Relaxed structures: Hf4GeC2Bi

One point defect at a time was put into Hf4GeC2Bi: C vacancy; N interstitial. The perfect cell has 32 atoms. Its lattice was held, and the atoms relaxed.

A neutral C vacancy in Hf4GeC2Bi (P-6m2), 32-atom cell, relaxed in r2SCAN:
{"group": "P3m1", "cell": {"a": 6.726, "c": 13.868}, "sites": [["Bi", "1b", "1/3", "2/3", 0.4959], ["Bi", "3d", 0.3334, 0.1667, 0.5005], ["C", "1a", 0, 0, 0.7602], ["C", "3d", 0.0006, 0.5003, 0.761], ["C", "3d", 0.0015, 0.5008, 0.2389], ["Ge", "1c", "2/3", "1/3", 0.0004], ["Ge", "3d", 0.1639, 0.3279, 0.0006], ["Hf", "1b", "1/3", "2/3", 0.1505], ["Hf", "1b", "1/3", "2/3", 0.8493], ["Hf", "1c", "2/3", "1/3", 0.3253], ["Hf", "1c", "2/3", "1/3", 0.6754], ["Hf", "3d", 0.1668, 0.3337, 0.6742], ["Hf", "3d", 0.1688, 0.3377, 0.3267], ["Hf", "3d", 0.3331, 0.1665, 0.8496], ["Hf", "3d", 0.3433, 0.1716, 0.1499]]}

A neutral C vacancy in Hf4GeC2Bi (P-6m2), 32-atom cell, relaxed in PBEsol:
{"group": "P3m1", "cell": {"a": 6.655, "c": 13.87}, "sites": [["Bi", "1b", "1/3", "2/3", 0.4965], ["Bi", "3d", 0.3334, 0.1667, 0.5003], ["C", "1a", 0, 0, 0.7602], ["C", "3d", 0.0005, 0.5002, 0.7608], ["C", "3d", 0.0012, 0.5006, 0.2391], ["Ge", "1c", "2/3", "1/3", 0.0001], ["Ge", "3d", 0.1648, 0.3295, 0.0006], ["Hf", "1b", "1/3", "2/3", 0.1508], ["Hf", "1b", "1/3", "2/3", 0.8489], ["Hf", "1c", "2/3", "1/3", 0.3255], ["Hf", "1c", "2/3", "1/3", 0.6751], ["Hf", "3d", 0.1668, 0.3335, 0.6739], ["Hf", "3d", 0.1692, 0.3385, 0.327], ["Hf", "3d", 0.333, 0.1665, 0.8493], ["Hf", "3d", 0.3423, 0.1712, 0.1502]]}

A neutral N interstitial in Hf4GeC2Bi (P-6m2), 32-atom cell, relaxed in r2SCAN:
{"group": "P-6m2", "cell": {"a": 6.726, "c": 13.868}, "sites": [["Bi", "1d", "1/3", "2/3", 0.5], ["Bi", "3k", 0.3337, 0.1669, 0.5], ["C", "2g", 0, 0, 0.2412], ["C", "6n", 0.5001, 0.0003, 0.2418], ["Ge", "1e", "2/3", "1/3", 0], ["Ge", "3j", 0.1583, 0.3166, 0], ["Hf", "2h", "1/3", "2/3", 0.1522], ["Hf", "2i", "2/3", "1/3", 0.3267], ["Hf", "6n", 0.166, 0.3319, 0.3274], ["Hf", "6n", 0.3329, 0.1665, 0.1519], ["N", "1c", "1/3", "2/3", 0]]}

A neutral N interstitial in Hf4GeC2Bi (P-6m2), 32-atom cell, relaxed in PBEsol:
{"group": "P-6m2", "cell": {"a": 6.655, "c": 13.87}, "sites": [["Bi", "1d", "1/3", "2/3", 0.5], ["Bi", "3k", 0.3336, 0.1668, 0.5], ["C", "2g", 0, 0, 0.241], ["C", "6n", 0.5001, 0.0003, 0.2417], ["Ge", "1e", "2/3", "1/3", 0], ["Ge", "3j", 0.1571, 0.3142, 0], ["Hf", "2h", "1/3", "2/3", 0.1518], ["Hf", "2i", "2/3", "1/3", 0.3269], ["Hf", "6n", 0.1662, 0.3324, 0.3275], ["Hf", "6n", 0.3333, 0.1667, 0.1522], ["N", "1c", "1/3", "2/3", 0]]}
